Relaxed structures: Mg2P2O7

Biaxial strain was applied to Mg2P2O7 in the (001) plane. Positive strain is tensile. The atoms and the rest of the lattice relaxed, so that the only stress is the imposed one.

Mg2P2O7 (C2/m), -1.6% biaxial strain in the (001) plane, relaxed in PBEsol (VASP):
{"group": "C2/m", "cell": {"a": 6.344, "b": 8.169, "c": 4.562, "beta": 102.83}, "sites": [["Mg", "4h", 0, 0.3111, 0.5], ["O", "2a", 0, 0, 0], ["O", "4i", 0.1162, 0.5, 0.7862], ["O", "8j", 0.2309, 0.1552, 0.7225], ["P", "4i", 0.2247, 0, 0.9083]]}

Mg2P2O7 (C2/m), -0.8% biaxial strain in the (001) plane, relaxed in PBEsol (VASP):
{"group": "C2/m", "cell": {"a": 6.396, "b": 8.236, "c": 4.536, "beta": 103.13}, "sites": [["Mg", "4h", 0, 0.3115, 0.5], ["O", "2a", 0, 0, 0], ["O", "4i", 0.1168, 0.5, 0.786], ["O", "8j", 0.2293, 0.1542, 0.721], ["P", "4i", 0.223, 0, 0.9072]]}

Mg2P2O7 (C2/m), +0.8% biaxial strain in the (001) plane, relaxed in PBEsol (VASP):
{"group": "C2/m", "cell": {"a": 6.499, "b": 8.369, "c": 4.485, "beta": 103.72}, "sites": [["Mg", "4h", 0, 0.3123, 0.5], ["O", "2a", 0, 0, 0], ["O", "4i", 0.118, 0.5, 0.7858], ["O", "8j", 0.2257, 0.1522, 0.718], ["P", "4i", 0.2195, 0, 0.9051]]}

Mg2P2O7 (C2/m), +1.6% biaxial strain in the (001) plane, relaxed in PBEsol (VASP):
{"group": "C2/m", "cell": {"a": 6.55, "b": 8.435, "c": 4.46, "beta": 104.0}, "sites": [["Mg", "4h", 0, 0.3126, 0.5], ["O", "2a", 0, 0, 0], ["O", "4i", 0.1186, 0.5, 0.7856], ["O", "8j", 0.2239, 0.1514, 0.7165], ["P", "4i", 0.2178, 0, 0.904]]}

Mg2P2O7 (C2/m), +1.6% biaxial strain in the (001) plane, other dimensions held, relaxed in PBEsol (VASP):
{"group": "C2/m", "cell": {"a": 6.55, "b": 8.435, "c": 4.515, "beta": 103.62}, "sites": [["Mg", "4h", 0, 0.3127, 0.5], ["O", "2a", 0, 0, 0], ["O", "4i", 0.1196, 0.5, 0.7874], ["O", "8j", 0.2246, 0.1512, 0.7185], ["P", "4i", 0.2184, 0, 0.9052]]}
